Monoclinic Zr2SnPtSe4Te4 from first principles

This crystal was derived from ZrPtSe2Te2 (Pm; itself made from PtSe2 by substitution) by replacing 50% of the Pt by Sn in an ordered pattern.

The geometry is from r2SCAN+D3(BJ) (our DFT code, 500 eV cutoff) under symmetry constraints. Single-point runs followed with rev-vdW-DF2 (VASP). Values from the hybrid HSE06+D3(BJ) (our DFT code) and rVV10 (our DFT code) follow a separate relaxation.

Computing times, on virtual CPUs of a shared AMD EPYC server
Method | k-points | One run
r2SCAN+D3(BJ) (our DFT code) | 6×6×6 | 3.2 min on 2 CPUs
rVV10 (our DFT code) | 6×6×6 | 2.2 min on 2 CPUs
rev-vdW-DF2 (VASP) | 6×6×6 | not given
r2SCAN (our DFT code) | 6×6×6 | 1.8 min on 2 CPUs
HSE06+D3(BJ) (our DFT code) | 6×6×6 | 95 s on 16 CPUs
One run is the wall time to compute the 12-atom cell from scratch, at fixed geometry with those k-points, plus any analysis of its bands, orbitals and charges, which differs between methods.

Spin-orbit coupling is left out of the properties listed below, though the crystal holds Pt and Te. HSE06+D3(BJ) (our DFT code): In tests on layered crystals, this functional made a layer's own lattice about 1% too small, and put the layers about 3% too close. HSE06+D3(BJ) tends to make a metal's bands too wide and its moments too large, so a GGA is often nearer to measurement. The density of states is a broadened average over interpolated bands, and can be 20% or more from the value at the Fermi level itself.

The crystal is monoclinic, Cm (No. 8), with a = 12.820 Å, b = 7.728 Å, c = 9.126 Å, β = 132.5°. Its sites are Se 4b (0.4642, 0.245, 0.676), 2a (0.8142, 0, 0.849), 2a (0.2906, 0, 0.824); Zr 4b (0.2414, 0.250, 0.960); Te 2a (0.6674, 0, 0.125), 2a (0.2469, 0, 0.215), 4b (0.0446, 0.265, 0.351); Sn 2a (0.9564, 0, 0.467); Pt 2a (0.5241, 0, 0.544).

Property | r2SCAN+D3(BJ) | HSE06+D3(BJ) | rVV10 | rev-vdW-DF2
Band gap (eV) | 0.04 | 0.00 | 0.00 | 0.00
Formation energy (eV/atom) | −0.784 | −0.783 | −0.629 | n/a
Volume per atom (Å³) | 27.78 | 25.51 | 28.54 | n/a
Bulk modulus (GPa) | n/a | n/a | 31 | n/a
Density of states within 0.4 eV of E_F (states/eV per atom) | n/a | 0.08 | 0.27 | 0.23
Shear modulus (GPa) | n/a | n/a | 15 | n/a

At 0 K, r2SCAN+D3(BJ) finds no imaginary vibration at the zone centre. Its r2SCAN+D3(BJ) energy of mixing from ZrPtSe2Te2 and ZrSnSe2Te2 in the Pm structure is +10 meV/atom.